Crystal record: Ru6NiCu2Al5 (P4mm)

The starting structure is that of RuAl (Pm-3m), with 1/7 of the Ru replaced by Ni and 2/7 of the Al replaced by Cu in one ordered arrangement.

How was it computed?
r2SCAN: meta-GGA DFT (our DFT code), gave the structure
PBEsol: plane-wave DFT (our DFT code), relaxed for itself
PET-OMat-S: machine-learned potential, relaxed for itself

Computing times, on virtual CPUs of a shared AMD EPYC server
Method | k-points | One run
r2SCAN (our DFT code) | 11×11×2 | 2.6 min on 1 CPU
r2SCAN (VASP) | 11×11×2 | not given
PBEsol (our DFT code) | 11×11×2 | 60 s on 2 CPUs
MGGAC (VASP) | 11×11×2 | not given
LAK (VASP) | 11×11×2 | not given
HSE12s (our DFT code) | 10×10×2 | 2.4 min on 8 CPUs
HSE06 (our DFT code) | 10×10×2 | 3.8 min on 8 CPUs
PET-OMat-S | n/a | under 1 s on 1 CPU
PBEsol+DMFT (w2dynamics) | 12×12×2 | not given
One run is the wall time to compute the 14-atom cell from scratch, at fixed geometry with those k-points, plus any analysis of its bands, orbitals and charges, which differs between methods. DMFT's k-points and times are for primitive cells, which can have fewer atoms, and one run covers its bands and all the iterations of its loop.

The properties listed below are for a state with no moment on Ni. The density of states is a broadened average over interpolated bands, and can be 20% or more from the value at the Fermi level itself.

Where are the atoms?
data_Ru6NiCu2Al5
_symmetry_space_group_name_H-M 'P4mm'
_symmetry_Int_Tables_number 99
_cell_length_a 2.963
_cell_length_b 2.963
_cell_length_c 20.568
_cell_angle_alpha 90
_cell_angle_beta 90
_cell_angle_gamma 90
loop_
_atom_site_label
_atom_site_fract_x
_atom_site_fract_y
_atom_site_fract_z
Al1 0 0 0.9959
Al2 0 0 0.2862
Al3 0 0 0.43
Al4 0 0 0.7166
Al5 0 0 0.8547
Ni1 0.5 0.5 0.7857
Cu1 0 0 0.1412
Cu2 0 0 0.5749
Ru1 0.5 0.5 0.07
Ru2 0.5 0.5 0.213
Ru3 0.5 0.5 0.3581
Ru4 0.5 0.5 0.5032
Ru5 0.5 0.5 0.6473
Ru6 0.5 0.5 0.9231

What does the calculation predict?
Formation energy (eV/atom): r2SCAN gives −0.361, PBEsol gives −0.311, PET-OMat-S gives −0.315
Bulk modulus (GPa): PBEsol gives 218, PET-OMat-S gives 189
Density of states within 0.4 eV of E_F (states/eV per atom): r2SCAN gives 0.88, PBEsol gives 0.91
Shear modulus (GPa): PBEsol gives 105, PET-OMat-S gives 84

What is known of its stability?
At 0 K, PBEsol finds no imaginary vibration at the zone centre, though PET-OMat-S finds it unstable, with imaginary vibration in a supercell of 56 atoms (down to 61i cm⁻¹).